Relaxed structures: Nb5Ir7

One point defect at a time was put into Nb5Ir7: Nb vacancy (site 1 of 3); Nb vacancy (site 3 of 3); Ir vacancy (site 3 of 5). The perfect cell has 24 atoms. Its lattice was held, and the atoms relaxed.

A neutral Nb vacancy (site 1 of 3) in Nb5Ir7 (Pmm2), 24-atom cell, relaxed in r2SCAN:
{"group": "Amm2", "cell": {"a": 13.698, "b": 5.651, "c": 9.656}, "sites": [["Ir", "2b", 0.5, 0, 0.0391], ["Ir", "2b", 0.5, 0, 0.5412], ["Ir", "4d", 0, 0.2349, 0.7614], ["Ir", "4e", 0.5, 0.246, 0.2807], ["Ir", "8f", 0.1704, 0.2499, 0.4307], ["Ir", "8f", 0.332, 0.2482, 0.1201], ["Nb", "2a", 0, 0, 0.4799], ["Nb", "4c", 0.1472, 0, 0.166], ["Nb", "4c", 0.1689, 0, 0.685], ["Nb", "4c", 0.3362, 0, 0.3771], ["Nb", "4c", 0.344, 0, 0.8757]]}

A neutral Nb vacancy (site 1 of 3) in Nb5Ir7 (Pmm2), 24-atom cell, relaxed in PBEsol:
{"group": "Amm2", "cell": {"a": 13.613, "b": 5.617, "c": 9.606}, "sites": [["Ir", "2b", 0.5, 0, 0.0363], ["Ir", "2b", 0.5, 0, 0.5383], ["Ir", "4d", 0, 0.2351, 0.767], ["Ir", "4e", 0.5, 0.2464, 0.2794], ["Ir", "8f", 0.1698, 0.2498, 0.9328], ["Ir", "8f", 0.3332, 0.2484, 0.1167], ["Nb", "2a", 0, 0, 0.4891], ["Nb", "4c", 0.1464, 0, 0.1695], ["Nb", "4c", 0.1691, 0, 0.6862], ["Nb", "4c", 0.3353, 0, 0.3732], ["Nb", "4c", 0.3423, 0, 0.8717]]}

A neutral Nb vacancy (site 3 of 3) in Nb5Ir7 (Pmm2), 24-atom cell, relaxed in r2SCAN:
23
Lattice="-2.8255 0 4.8279 2.8255 0 4.8279 0 13.6975 0" pbc="T T T"
Ir 0 6.792 0.369
Nb 0 11.41 1.804
Nb 0 2.575 2.035
Ir -1.393 0.059 2.431
Ir 1.393 0.059 2.431
Ir -1.362 6.788 2.711
Ir 1.362 6.788 2.711
Nb 0 9.044 3.599
Ir -1.424 11.349 4.206
Ir 1.424 11.349 4.206
Ir -1.421 2.324 4.266
Ir 1.421 2.324 4.266
Nb 0 13.638 4.791
Ir 0 6.834 5.107
Ir -1.345 4.599 5.82
Ir 1.345 4.599 5.82
Ir -1.41 9.056 5.912
Ir 1.41 9.056 5.912
Nb 0 2.26 6.649
Nb 0 11.439 6.654
Nb 0 8.93 8.337
Nb 0 4.668 8.391
Nb 0 0.088 9.654

A neutral Nb vacancy (site 3 of 3) in Nb5Ir7 (Pmm2), 24-atom cell, relaxed in PBEsol:
23
Lattice="-2.8086 0 4.8029 2.8086 0 4.8029 0 13.6126 0" pbc="T T T"
Nb 0 0.085 0.035
Ir 0 6.753 0.342
Nb 0 11.347 1.808
Nb 0 2.547 2.015
Ir -1.385 0.05 2.454
Ir 1.385 0.05 2.454
Ir -1.353 6.743 2.687
Ir 1.353 6.743 2.687
Nb 0 9.003 3.552
Ir -1.41 2.31 4.248
Ir 1.41 2.31 4.248
Ir -1.416 11.283 4.198
Ir 1.416 11.283 4.198
Nb 0 13.558 4.809
Ir 0 6.793 5.062
Ir -1.34 4.575 5.774
Ir 1.34 4.575 5.774
Ir -1.4 8.994 5.871
Ir 1.4 8.994 5.871
Nb 0 2.23 6.616
Nb 0 11.374 6.623
Nb 0 4.623 8.314
Nb 0 8.896 8.278

A neutral Ir vacancy (site 3 of 5) in Nb5Ir7 (Pmm2), 24-atom cell, relaxed in r2SCAN:
{"group": "Amm2", "cell": {"a": 13.698, "b": 5.651, "c": 9.656}, "sites": [["Ir", "2a", 0, 0, 0.0035], ["Ir", "2a", 0, 0, 0.5036], ["Ir", "2b", 0.5, 0, 0.0329], ["Ir", "4c", 0.172, 0, 0.6882], ["Ir", "4c", 0.1761, 0, 0.1819], ["Ir", "4c", 0.3335, 0, 0.3686], ["Ir", "4c", 0.3424, 0, 0.8554], ["Ir", "4e", 0.5, 0.2359, 0.2959], ["Nb", "4d", 0, 0.2492, 0.2481], ["Nb", "8f", 0.1658, 0.2499, 0.938], ["Nb", "8f", 0.3463, 0.2499, 0.1162]]}

A neutral Ir vacancy (site 3 of 5) in Nb5Ir7 (Pmm2), 24-atom cell, relaxed in PBEsol:
{"group": "Amm2", "cell": {"a": 13.613, "b": 5.617, "c": 9.606}, "sites": [["Ir", "2a", 0, 0, 0.0067], ["Ir", "2a", 0, 0, 0.5069], ["Ir", "2b", 0.5, 0, 0.0317], ["Ir", "4c", 0.1719, 0, 0.6889], ["Ir", "4c", 0.1754, 0, 0.1843], ["Ir", "4c", 0.3345, 0, 0.3652], ["Ir", "4c", 0.3416, 0, 0.8553], ["Ir", "4e", 0.5, 0.2381, 0.293], ["Nb", "4d", 0, 0.2493, 0.252], ["Nb", "8f", 0.1654, 0.2498, 0.9391], ["Nb", "8f", 0.345, 0.2499, 0.6136]]}
